Relaxed structures: Mg4Ta3MnN8

One point defect at a time was put into Mg4Ta3MnN8: Mg vacancy (site 2 of 2); Mg-on-Ta antisite; Mn-on-Ta antisite. The perfect cell has 32 atoms. Its lattice was held, and the atoms relaxed.

Mg4Ta3MnN8 (R-3m), spin-polarized, relaxed in r2SCAN:
{"group": "R-3m", "cell": {"a": 6.151, "c": 15.218}, "sites": [["Mg", "3a", 0, 0, 0], ["Mg", "9e", 0, 0.5, 0], ["Mn", "3b", 0, 0, 0.5], ["N", "6c", 0, 0, 0.2464], ["N", "18h", 0.0103, 0.5052, 0.7543], ["Ta", "9d", 0, 0.5, 0.5]]}

Mg4Ta3MnN8 (R-3m), spin-polarized, relaxed in PBEsol:
{"group": "R-3m", "cell": {"a": 6.011, "c": 15.295}, "sites": [["Mg", "3a", 0, 0, 0], ["Mg", "9e", 0, 0.5, 0], ["Mn", "3b", 0, 0, 0.5], ["N", "6c", 0, 0, 0.2473], ["N", "18h", 0.0026, 0.5013, 0.2459], ["Ta", "9d", 0, 0.5, 0.5]]}

A neutral Mg vacancy (site 2 of 2) in Mg4Ta3MnN8 (R-3m), 32-atom cell, spin-polarized, relaxed in r2SCAN:
{"group": "C2/m", "cell": {"a": 10.653, "b": 6.151, "c": 10.749, "beta": 109.29}, "sites": [["Mg", "2a", 0, 0, 0], ["Mg", "2b", 0, 0.5, 0], ["Mg", "2d", 0, 0.5, 0.5], ["Mg", "4e", 0.25, 0.25, 0], ["Mg", "4f", 0.25, 0.25, 0.5], ["Mn", "4i", 0.2456, 0.5, 0.2529], ["N", "4i", 0.117, 0.5, 0.3697], ["N", "4i", 0.119, 0, 0.8656], ["N", "4i", 0.121, 0.5, 0.8679], ["N", "4i", 0.123, 0, 0.3608], ["N", "8j", 0.1251, 0.2424, 0.1291], ["N", "8j", 0.1298, 0.266, 0.638], ["Ta", "4i", 0.2342, 0, 0.2385], ["Ta", "8j", 0.0102, 0.2479, 0.7399]]}

A neutral Mg vacancy (site 2 of 2) in Mg4Ta3MnN8 (R-3m), 32-atom cell, spin-polarized, relaxed in PBEsol:
{"group": "C2/m", "cell": {"a": 10.411, "b": 6.011, "c": 10.771, "beta": 108.8}, "sites": [["Mg", "2a", 0, 0, 0], ["Mg", "2b", 0, 0.5, 0], ["Mg", "2d", 0, 0.5, 0.5], ["Mg", "4e", 0.25, 0.25, 0], ["Mg", "4f", 0.25, 0.25, 0.5], ["Mn", "4i", 0.2478, 0, 0.7506], ["N", "4i", 0.1228, 0, 0.3632], ["N", "4i", 0.1228, 0.5, 0.3696], ["N", "4i", 0.1234, 0.5, 0.8695], ["N", "4i", 0.1251, 0, 0.8689], ["N", "8j", 0.1263, 0.2536, 0.1313], ["N", "8j", 0.1334, 0.2556, 0.638], ["Ta", "4i", 0.2429, 0, 0.2446], ["Ta", "8j", 0.0054, 0.2469, 0.7436]]}

A neutral Mg-on-Ta antisite in Mg4Ta3MnN8 (R-3m), 32-atom cell, spin-polarized, relaxed in r2SCAN:
{"group": "C2/m", "cell": {"a": 10.653, "b": 6.151, "c": 10.749, "beta": 109.29}, "sites": [["Mg", "2a", 0, 0, 0], ["Mg", "4i", 0.2449, 0, 0.2446], ["Mg", "4i", 0.2488, 0.5, 0.2455], ["Mg", "8j", 0.0005, 0.246, 0.2428], ["Mn", "2b", 0, 0.5, 0], ["Mn", "2c", 0, 0, 0.5], ["N", "4i", 0.1274, 0.5, 0.3834], ["N", "4i", 0.1298, 0.5, 0.8834], ["N", "4i", 0.1325, 0, 0.8821], ["N", "4i", 0.1328, 0, 0.3809], ["N", "8j", 0.1249, 0.2583, 0.6164], ["N", "8j", 0.1261, 0.2583, 0.1165], ["Ta", "2d", 0, 0.5, 0.5], ["Ta", "4e", 0.25, 0.25, 0], ["Ta", "4f", 0.25, 0.25, 0.5]]}

A neutral Mg-on-Ta antisite in Mg4Ta3MnN8 (R-3m), 32-atom cell, spin-polarized, relaxed in PBEsol:
{"group": "C2/m", "cell": {"a": 10.411, "b": 6.011, "c": 10.771, "beta": 108.8}, "sites": [["Mg", "2d", 0, 0.5, 0.5], ["Mg", "4i", 0.2441, 0.5, 0.7438], ["Mg", "4i", 0.2493, 0, 0.7472], ["Mg", "8j", 0.0003, 0.2532, 0.2559], ["Mn", "2b", 0, 0.5, 0], ["Mn", "2c", 0, 0, 0.5], ["N", "4i", 0.1256, 0.5, 0.8814], ["N", "4i", 0.126, 0, 0.3837], ["N", "4i", 0.1266, 0, 0.8809], ["N", "4i", 0.132, 0.5, 0.3823], ["N", "8j", 0.1219, 0.2512, 0.1177], ["N", "8j", 0.1237, 0.2402, 0.6168], ["Ta", "2a", 0, 0, 0], ["Ta", "4e", 0.25, 0.25, 0], ["Ta", "4f", 0.25, 0.25, 0.5]]}

A neutral Mn-on-Ta antisite in Mg4Ta3MnN8 (R-3m), 32-atom cell, spin-polarized, relaxed in r2SCAN:
{"group": "C2/m", "cell": {"a": 10.653, "b": 6.151, "c": 10.749, "beta": 109.29}, "sites": [["Mg", "4i", 0.2472, 0, 0.2465], ["Mg", "4i", 0.2496, 0, 0.7506], ["Mg", "8j", 0.0013, 0.2467, 0.2455], ["Mn", "2a", 0, 0, 0], ["Mn", "2b", 0, 0.5, 0], ["Mn", "2c", 0, 0, 0.5], ["N", "4i", 0.1272, 0.5, 0.3816], ["N", "4i", 0.1292, 0.5, 0.8844], ["N", "4i", 0.1298, 0, 0.8827], ["N", "4i", 0.1325, 0, 0.3808], ["N", "8j", 0.1254, 0.2585, 0.618], ["N", "8j", 0.1265, 0.2505, 0.1163], ["Ta", "2d", 0, 0.5, 0.5], ["Ta", "4e", 0.25, 0.25, 0], ["Ta", "4f", 0.25, 0.25, 0.5]]}

A neutral Mn-on-Ta antisite in Mg4Ta3MnN8 (R-3m), 32-atom cell, spin-polarized, relaxed in PBEsol:
{"group": "C2/m", "cell": {"a": 10.411, "b": 6.011, "c": 10.771, "beta": 108.8}, "sites": [["Mg", "4i", 0.245, 0.5, 0.7458], ["Mg", "4i", 0.2491, 0, 0.7493], ["Mg", "8j", 0.0007, 0.2526, 0.2538], ["Mn", "2b", 0, 0.5, 0], ["Mn", "2c", 0, 0, 0.5], ["Mn", "2d", 0, 0.5, 0.5], ["N", "4i", 0.1254, 0.5, 0.8811], ["N", "4i", 0.1262, 0, 0.8792], ["N", "4i", 0.1268, 0.5, 0.3828], ["N", "4i", 0.1269, 0, 0.3825], ["N", "8j", 0.1182, 0.2498, 0.6139], ["N", "8j", 0.1228, 0.2515, 0.1191], ["Ta", "2a", 0, 0, 0], ["Ta", "4e", 0.25, 0.25, 0], ["Ta", "4f", 0.25, 0.25, 0.5]]}
